Relaxed structures: Zr4RuCu

Biaxial strain was applied to Zr4RuCu in the (100) plane. Positive strain is tensile. Indices refer to the conventional cell of the ordered crystal (Cmmm). On the tetragonal axes of the simpler crystal in which Cu and Ru aren't told apart, (100) is of the type {110}. The atoms and the rest of the lattice relaxed, so that the only stress is the imposed one.

Zr4RuCu (Cmmm), relaxed in AM05 (VASP):
{"group": "Cmmm", "cell": {"a": 4.591, "b": 10.616, "c": 4.578}, "sites": [["Cu", "2c", 0, 0.5, 0.5], ["Ru", "2a", 0, 0, 0], ["Zr", "4i", 0, 0.3468, 0], ["Zr", "4j", 0, 0.1517, 0.5]]}

Zr4RuCu (Cmmm), relaxed in MS0 (VASP):
{"group": "Cmmm", "cell": {"a": 4.613, "b": 10.772, "c": 4.61}, "sites": [["Cu", "2c", 0, 0.5, 0.5], ["Ru", "2a", 0, 0, 0], ["Zr", "4i", 0, 0.3474, 0], ["Zr", "4j", 0, 0.1514, 0.5]]}

Zr4RuCu (Cmmm), -1% biaxial strain in the (100) plane, relaxed in r2SCAN (our DFT code):
{"group": "Cmmm", "cell": {"a": 4.674, "b": 10.654, "c": 4.576}, "sites": [["Cu", "2c", 0, 0.5, 0.5], ["Ru", "2a", 0, 0, 0], ["Zr", "4i", 0, 0.3467, 0], ["Zr", "4j", 0, 0.1516, 0.5]]}

Zr4RuCu (Cmmm), -1% biaxial strain in the (100) plane, relaxed in PBEsol (our DFT code):
{"group": "Cmmm", "cell": {"a": 4.638, "b": 10.512, "c": 4.531}, "sites": [["Cu", "2c", 0, 0.5, 0.5], ["Ru", "2a", 0, 0, 0], ["Zr", "4i", 0, 0.3464, 0], ["Zr", "4j", 0, 0.1518, 0.5]]}

Zr4RuCu (Cmmm), -1% biaxial strain in the (100) plane, relaxed in HISS (our DFT code):
{"group": "Cmmm", "cell": {"a": 4.655, "b": 10.712, "c": 4.565}, "sites": [["Cu", "2c", 0, 0.5, 0.5], ["Ru", "2a", 0, 0, 0], ["Zr", "4i", 0, 0.3463, 0], ["Zr", "4j", 0, 0.152, 0.5]]}

Zr4RuCu (Cmmm), -1% biaxial strain in the (100) plane, relaxed in HSE06 (our DFT code):
{"group": "Cmmm", "cell": {"a": 4.653, "b": 10.69, "c": 4.563}, "sites": [["Cu", "2c", 0, 0.5, 0.5], ["Ru", "2a", 0, 0, 0], ["Zr", "4i", 0, 0.3461, 0], ["Zr", "4j", 0, 0.1521, 0.5]]}

Zr4RuCu (Cmmm), -0.5% biaxial strain in the (100) plane, relaxed in r2SCAN (our DFT code):
{"group": "Cmmm", "cell": {"a": 4.65, "b": 10.708, "c": 4.599}, "sites": [["Cu", "2c", 0, 0.5, 0.5], ["Ru", "2a", 0, 0, 0], ["Zr", "4i", 0, 0.3469, 0], ["Zr", "4j", 0, 0.1516, 0.5]]}

Zr4RuCu (Cmmm), -0.5% biaxial strain in the (100) plane, relaxed in PBEsol (our DFT code):
{"group": "Cmmm", "cell": {"a": 4.614, "b": 10.565, "c": 4.554}, "sites": [["Cu", "2c", 0, 0.5, 0.5], ["Ru", "2a", 0, 0, 0], ["Zr", "4i", 0, 0.3466, 0], ["Zr", "4j", 0, 0.1517, 0.5]]}

Zr4RuCu (Cmmm), -0.5% biaxial strain in the (100) plane, relaxed in HISS (our DFT code):
{"group": "Cmmm", "cell": {"a": 4.633, "b": 10.766, "c": 4.588}, "sites": [["Cu", "2c", 0, 0.5, 0.5], ["Ru", "2a", 0, 0, 0], ["Zr", "4i", 0, 0.3465, 0], ["Zr", "4j", 0, 0.1521, 0.5]]}

Zr4RuCu (Cmmm), -0.5% biaxial strain in the (100) plane, relaxed in HSE06 (our DFT code):
{"group": "Cmmm", "cell": {"a": 4.63, "b": 10.744, "c": 4.586}, "sites": [["Cu", "2c", 0, 0.5, 0.5], ["Ru", "2a", 0, 0, 0], ["Zr", "4i", 0, 0.3462, 0], ["Zr", "4j", 0, 0.1522, 0.5]]}

Zr4RuCu (Cmmm), +0.5% biaxial strain in the (100) plane, relaxed in r2SCAN (our DFT code):
{"group": "Cmmm", "cell": {"a": 4.604, "b": 10.816, "c": 4.645}, "sites": [["Cu", "2c", 0, 0.5, 0.5], ["Ru", "2a", 0, 0, 0], ["Zr", "4i", 0, 0.3472, 0], ["Zr", "4j", 0, 0.1517, 0.5]]}

Zr4RuCu (Cmmm), +0.5% biaxial strain in the (100) plane, relaxed in PBEsol (our DFT code):
{"group": "Cmmm", "cell": {"a": 4.568, "b": 10.671, "c": 4.6}, "sites": [["Cu", "2c", 0, 0.5, 0.5], ["Ru", "2a", 0, 0, 0], ["Zr", "4i", 0, 0.347, 0], ["Zr", "4j", 0, 0.1517, 0.5]]}

Zr4RuCu (Cmmm), +0.5% biaxial strain in the (100) plane, relaxed in HISS (our DFT code):
{"group": "Cmmm", "cell": {"a": 4.591, "b": 10.874, "c": 4.635}, "sites": [["Cu", "2c", 0, 0.5, 0.5], ["Ru", "2a", 0, 0, 0], ["Zr", "4i", 0, 0.3467, 0], ["Zr", "4j", 0, 0.1522, 0.5]]}

Zr4RuCu (Cmmm), +0.5% biaxial strain in the (100) plane, relaxed in HSE06 (our DFT code):
{"group": "Cmmm", "cell": {"a": 4.587, "b": 10.852, "c": 4.632}, "sites": [["Cu", "2c", 0, 0.5, 0.5], ["Ru", "2a", 0, 0, 0], ["Zr", "4i", 0, 0.3465, 0], ["Zr", "4j", 0, 0.1524, 0.5]]}

Zr4RuCu (Cmmm), +1% biaxial strain in the (100) plane, relaxed in r2SCAN (our DFT code):
{"group": "Cmmm", "cell": {"a": 4.582, "b": 10.869, "c": 4.669}, "sites": [["Cu", "2c", 0, 0.5, 0.5], ["Ru", "2a", 0, 0, 0], ["Zr", "4i", 0, 0.3474, 0], ["Zr", "4j", 0, 0.1517, 0.5]]}

Zr4RuCu (Cmmm), +1% biaxial strain in the (100) plane, relaxed in PBEsol (our DFT code):
{"group": "Cmmm", "cell": {"a": 4.546, "b": 10.725, "c": 4.623}, "sites": [["Cu", "2c", 0, 0.5, 0.5], ["Ru", "2a", 0, 0, 0], ["Zr", "4i", 0, 0.3473, 0], ["Zr", "4j", 0, 0.1517, 0.5]]}

Zr4RuCu (Cmmm), +1% biaxial strain in the (100) plane, relaxed in AM05 (VASP):
{"group": "Cmmm", "cell": {"a": 4.546, "b": 10.722, "c": 4.624}, "sites": [["Cu", "2c", 0, 0.5, 0.5], ["Ru", "2a", 0, 0, 0], ["Zr", "4i", 0, 0.3472, 0], ["Zr", "4j", 0, 0.1517, 0.5]]}

Zr4RuCu (Cmmm), +1% biaxial strain in the (100) plane, relaxed in MS0 (VASP):
{"group": "Cmmm", "cell": {"a": 4.57, "b": 10.88, "c": 4.656}, "sites": [["Cu", "2c", 0, 0.5, 0.5], ["Ru", "2a", 0, 0, 0], ["Zr", "4i", 0, 0.3477, 0], ["Zr", "4j", 0, 0.1514, 0.5]]}

Zr4RuCu (Cmmm), +1% biaxial strain in the (100) plane, relaxed in HISS (our DFT code):
{"group": "Cmmm", "cell": {"a": 4.571, "b": 10.928, "c": 4.658}, "sites": [["Cu", "2c", 0, 0.5, 0.5], ["Ru", "2a", 0, 0, 0], ["Zr", "4i", 0, 0.3468, 0], ["Zr", "4j", 0, 0.1523, 0.5]]}

Zr4RuCu (Cmmm), +1% biaxial strain in the (100) plane, relaxed in HSE06 (our DFT code):
{"group": "Cmmm", "cell": {"a": 4.567, "b": 10.906, "c": 4.655}, "sites": [["Cu", "2c", 0, 0.5, 0.5], ["Ru", "2a", 0, 0, 0], ["Zr", "4i", 0, 0.3466, 0], ["Zr", "4j", 0, 0.1525, 0.5]]}

Zr4RuCu (Cmmm), +1% biaxial strain in the (100) plane, other dimensions held, relaxed in r2SCAN (our DFT code):
{"group": "Cmmm", "cell": {"a": 4.627, "b": 10.869, "c": 4.669}, "sites": [["Cu", "2c", 0, 0.5, 0.5], ["Ru", "2a", 0, 0, 0], ["Zr", "4i", 0, 0.3474, 0], ["Zr", "4j", 0, 0.1516, 0.5]]}

Zr4RuCu (Cmmm), +1% biaxial strain in the (100) plane, other dimensions held, relaxed in PBEsol (our DFT code):
{"group": "Cmmm", "cell": {"a": 4.591, "b": 10.725, "c": 4.623}, "sites": [["Cu", "2c", 0, 0.5, 0.5], ["Ru", "2a", 0, 0, 0], ["Zr", "4i", 0, 0.3472, 0], ["Zr", "4j", 0, 0.1516, 0.5]]}

Zr4RuCu (Cmmm), +1% biaxial strain in the (100) plane, other dimensions held, relaxed in HISS (our DFT code):
{"group": "Cmmm", "cell": {"a": 4.612, "b": 10.928, "c": 4.658}, "sites": [["Cu", "2c", 0, 0.5, 0.5], ["Ru", "2a", 0, 0, 0], ["Zr", "4i", 0, 0.3469, 0], ["Zr", "4j", 0, 0.1522, 0.5]]}

Zr4RuCu (Cmmm), +1% biaxial strain in the (100) plane, other dimensions held, relaxed in HSE06 (our DFT code):
{"group": "Cmmm", "cell": {"a": 4.609, "b": 10.906, "c": 4.655}, "sites": [["Cu", "2c", 0, 0.5, 0.5], ["Ru", "2a", 0, 0, 0], ["Zr", "4i", 0, 0.3467, 0], ["Zr", "4j", 0, 0.1523, 0.5]]}
